Ti2Co2Cu (Immm)

This crystal was modelled from Ti2Co2Al (Immm) by replacing Al by Cu.

Structure relaxed by r2SCAN in a DFT program. Relaxed separately: the hybrid HSE06, PBEsol and the machine-learned potential PET-OMat-S.

Computing times, on virtual CPUs of a shared Intel Xeon server
Method | k-points | One run
r2SCAN | 11×11×11 | 2.5 min on 1 CPU
PBEsol | 11×11×11 | 83 s on 1 CPU
r2SCAN+rVV10 | 11×11×11 | 1.7 min on 1 CPU
HSE06 | 9×9×9 | 84 s on 6 CPUs
HSE12s | 9×9×9 | 1.7 min on 6 CPUs
PET-OMat-S | n/a | under 1 s on 1 CPU
One run is the wall time to compute the 5-atom cell from scratch, at fixed geometry with those k-points, plus any analysis of its bands, orbitals and charges, which differs between methods.

The properties listed below are for a state with no moment on Co. HSE06 tends to make a metal's bands too wide and its moments too large, so a GGA is often nearer to measurement. The density of states is a broadened average over interpolated bands, and can be 20% or more from the value at the Fermi level itself.

Orthorhombic, Immm (No. 71), with a = 3.961 Å, b = 4.913 Å, c = 6.732 Å
Cu 2b (1/2, 0, 0)
Ti 4i (0, 0, 0.290)
Co 4g (0, 0.277, 0)

At 0 K, r2SCAN finds no imaginary vibration at the zone centre.

Formation energy (eV/atom): r2SCAN gives −0.127, HSE06 gives 0.096, PBEsol gives −0.242, PET-OMat-S gives −0.228
Volume per atom (Å³): r2SCAN gives 13.10, HSE06 gives 13.02, PBEsol gives 12.89, PET-OMat-S gives 13.39
Bulk modulus (GPa): PBEsol gives 180, PET-OMat-S gives 155
Density of states at E_F (states/eV per atom): r2SCAN gives 0.98, HSE06 gives 0.62, PBEsol gives 1.04
Shear modulus (GPa): PBEsol gives 44, PET-OMat-S gives 40
Debye temperature from elasticity (K): PBEsol gives 355, PET-OMat-S gives 342
Highest phonon at Γ (cm⁻¹): r2SCAN gives 329, PBEsol gives 334, PET-OMat-S gives 322

It has no band gap in r2SCAN, and the states at the Fermi level are mainly Ti d and Co d. It has none in HSE06 or HSE12s either. The force field EAM disagrees on the volume per atom, giving 14.44 Å³.